Relaxed structures: C6F4I2

In C6F4I2, every I atom was replaced by Cl or Br. Each began in the structure of C6F4I2, and the atoms and the lattice relaxed within its symmetry.

C6F4I2 (P21/c), relaxed in r2SCAN+D3(BJ):
{"group": "P2_1/c", "cell": {"a": 7.945, "b": 5.978, "c": 9.049, "beta": 100.35}, "sites": [["C", "4e", 0.0326, 0.6985, 0.4331], ["C", "4e", 0.1359, 0.1306, 0.0755], ["C", "4e", 0.1665, 0.5699, 0.5076], ["F", "4e", 0.0693, 0.6115, 0.8681], ["F", "4e", 0.3262, 0.6417, 0.5119], ["I", "4e", 0.337, 0.1778, 0.687]]}

C6F4I2 (P21/c), relaxed in r2SCAN+D3(BJ)-ATM:
{"group": "P2_1/c", "cell": {"a": 7.959, "b": 5.988, "c": 9.088, "beta": 100.4}, "sites": [["C", "4e", 0.0326, 0.698, 0.4331], ["C", "4e", 0.1357, 0.1302, 0.0756], ["C", "4e", 0.1662, 0.5697, 0.5077], ["F", "4e", 0.0693, 0.6126, 0.8682], ["F", "4e", 0.3257, 0.6414, 0.512], ["I", "4e", 0.3363, 0.1787, 0.6871]]}

C6F4Cl2 (P21/c), relaxed in rVV10:
{"group": "P2_1/c", "cell": {"a": 7.845, "b": 4.452, "c": 10.898, "beta": 109.56}, "sites": [["C", "4e", 0.0411, 0.7055, 0.4187], ["C", "4e", 0.1405, 0.1513, 0.0968], ["C", "4e", 0.1797, 0.556, 0.5136], ["Cl", "4e", 0.3113, 0.1674, 0.7159], ["F", "4e", 0.0851, 0.5934, 0.8414], ["F", "4e", 0.3527, 0.6145, 0.524]]}

C6F4Cl2 (P21/c), relaxed in r2SCAN+D3(BJ)-ATM:
{"group": "P2_1/c", "cell": {"a": 7.96, "b": 4.497, "c": 10.921, "beta": 110.38}, "sites": [["C", "4e", 0.0425, 0.6993, 0.4193], ["C", "4e", 0.1366, 0.154, 0.0963], ["C", "4e", 0.1775, 0.5468, 0.5139], ["Cl", "4e", 0.3027, 0.1624, 0.7148], ["F", "4e", 0.0869, 0.6085, 0.8431], ["F", "4e", 0.3466, 0.5956, 0.5251]]}

C6F4Br2 (P21/c), relaxed in r2SCAN+D3(BJ):
{"group": "P2_1/c", "cell": {"a": 7.68, "b": 5.86, "c": 8.7, "beta": 102.07}, "sites": [["Br", "4e", 0.3309, 0.1872, 0.6851], ["C", "4e", 0.0332, 0.7038, 0.4326], ["C", "4e", 0.1419, 0.1357, 0.0775], ["C", "4e", 0.1735, 0.57, 0.5091], ["F", "4e", 0.0696, 0.6018, 0.8664], ["F", "4e", 0.3391, 0.6418, 0.5153]]}

C6F4Br2 (P21/c), relaxed in rVV10:
{"group": "P2_1/c", "cell": {"a": 7.617, "b": 5.797, "c": 8.706, "beta": 101.82}, "sites": [["Br", "4e", 0.3383, 0.1845, 0.6876], ["C", "4e", 0.0323, 0.7065, 0.4311], ["C", "4e", 0.1448, 0.1363, 0.0783], ["C", "4e", 0.1753, 0.5724, 0.5082], ["F", "4e", 0.0686, 0.5942, 0.8627], ["F", "4e", 0.3443, 0.6481, 0.5138]]}

C6F4Br2 (P21/c), relaxed in r2SCAN+D3(BJ)-ATM:
{"group": "P2_1/c", "cell": {"a": 7.693, "b": 5.867, "c": 8.743, "beta": 102.15}, "sites": [["Br", "4e", 0.3301, 0.1879, 0.6853], ["C", "4e", 0.0333, 0.7032, 0.4325], ["C", "4e", 0.1416, 0.1354, 0.0776], ["C", "4e", 0.1733, 0.5698, 0.5092], ["F", "4e", 0.0697, 0.6028, 0.8665], ["F", "4e", 0.3387, 0.6411, 0.5155]]}

C6F4Br2 (P21/c), held on the lattice of C6F4I2, relaxed in r2SCAN+D3(BJ):
{"group": "P2_1/c", "cell": {"a": 7.953, "b": 5.975, "c": 9.05, "beta": 100.4}, "sites": [["Br", "4e", 0.3189, 0.2068, 0.6829], ["C", "4e", 0.0308, 0.7002, 0.4338], ["C", "4e", 0.1367, 0.1267, 0.0773], ["C", "4e", 0.1661, 0.5752, 0.5101], ["F", "4e", 0.0647, 0.608, 0.8699], ["F", "4e", 0.3245, 0.6515, 0.5172]]}

C6F4Br2 (P21/c), held on the lattice of C6F4I2, relaxed in rVV10:
{"group": "P2_1/c", "cell": {"a": 7.908, "b": 5.92, "c": 8.953, "beta": 100.05}, "sites": [["Br", "4e", 0.328, 0.2099, 0.6871], ["C", "4e", 0.0281, 0.703, 0.4314], ["C", "4e", 0.1402, 0.125, 0.0787], ["C", "4e", 0.1667, 0.58, 0.509], ["F", "4e", 0.0601, 0.6003, 0.8642], ["F", "4e", 0.3272, 0.6623, 0.5152]]}

C6F4Br2 (P21/c), held on the lattice of C6F4I2, relaxed in r2SCAN+D3(BJ)-ATM:
{"group": "P2_1/c", "cell": {"a": 7.963, "b": 5.987, "c": 9.085, "beta": 100.44}, "sites": [["Br", "4e", 0.3171, 0.2058, 0.683], ["C", "4e", 0.0317, 0.6991, 0.4338], ["C", "4e", 0.136, 0.1271, 0.0774], ["C", "4e", 0.1662, 0.5737, 0.5102], ["F", "4e", 0.0664, 0.6102, 0.8698], ["F", "4e", 0.3247, 0.6486, 0.5173]]}
